Relaxed structures: TaMo3N4

The amount of C in TaMo3N4 was varied, by putting it in place of one N atom (next to 3 Mo and 3 Ta) in cells of 32 and 8 atoms. In each cell the atoms and the lattice relaxed.

TaMo3N4 (P-6m2), relaxed in revPBE (GPAW):
{"group": "P-6m2", "cell": {"a": 2.892, "c": 11.468}, "sites": [["Mo", "1b", 0, 0, 0.5], ["Mo", "2g", 0, 0, 0.2515], ["N", "2h", "1/3", "2/3", 0.1248], ["N", "2i", "2/3", "1/3", 0.3807], ["Ta", "1a", 0, 0, 0]]}

C substituting for N (next to 3 Mo and 3 Ta) in TaMo3N4 (P-6m2), 6.25% C, relaxed in PBEsol (VASP) (doubtful: the cells may differ in a second way, such as a distortion that only some of them made, so their differences needn't come from the stated change):
{"group": "P3m1", "cell": {"a": 5.726, "c": 11.356}, "sites": [["C", "1a", 0, 0, 0.1271], ["Mo", "1b", "1/3", "2/3", 0.2516], ["Mo", "1b", "1/3", "2/3", 0.4995], ["Mo", "1b", "1/3", "2/3", 0.7477], ["Mo", "3d", 0.324, 0.162, 0.7482], ["Mo", "3d", 0.3245, 0.1623, 0.2508], ["Mo", "3d", 0.334, 0.167, 0.5001], ["N", "1a", 0, 0, 0.8756], ["N", "1c", "2/3", "1/3", 0.3837], ["N", "1c", "2/3", "1/3", 0.6219], ["N", "3d", 0.0014, 0.5007, 0.8733], ["N", "3d", 0.1667, 0.3334, 0.3806], ["N", "3d", 0.1668, 0.3336, 0.6186], ["N", "3d", 0.5003, 0.0006, 0.126], ["Ta", "1b", "1/3", "2/3", 0], ["Ta", "3d", 0.3342, 0.1671, 0]]}

C substituting for N (next to 3 Mo and 3 Ta) in TaMo3N4 (P-6m2), 25% C, relaxed in PBEsol (VASP):
8
Lattice="2.8748 0 0 -1.4374 2.4897 0 0 0 11.3768" pbc="T T T"
C 0 1.66 1.476
Mo 0 0 2.847
N 1.437 0.83 4.366
Mo 0 0 5.692
N 1.437 0.83 7.041
Mo 0 0 8.502
N 0 1.66 9.905
Ta 0 0 11.368

C substituting for N (next to 3 Mo and 3 Ta) in TaMo3N4 (P-6m2), 25% C, relaxed in revPBE (GPAW):
8
Lattice="2.9084 0 0 -1.4542 2.5188 0 0 0 11.4918" pbc="T T T"
C 0 1.679 1.493
Mo 0 0 2.871
N 1.454 0.84 4.413
Mo 0 0 5.749
N 1.454 0.84 7.109
Mo 0 0 8.589
N 0 1.679 10.004
Ta 0 0 11.486

C substituting for N (next to 3 Mo and 3 Ta) in TaMo3N4 (P-6m2), 25% C, relaxed in r2SCAN (GPAW):
8
Lattice="2.8901 0 0 -1.445 2.5029 0 0 0 11.4362" pbc="T T T"
C 0 1.669 1.481
Mo 0 0 2.849
N 1.445 0.834 4.399
Mo 0 0 5.72
N 1.445 0.834 7.065
Mo 0 0 8.554
N 0 1.669 9.962
Ta 0 0 11.433
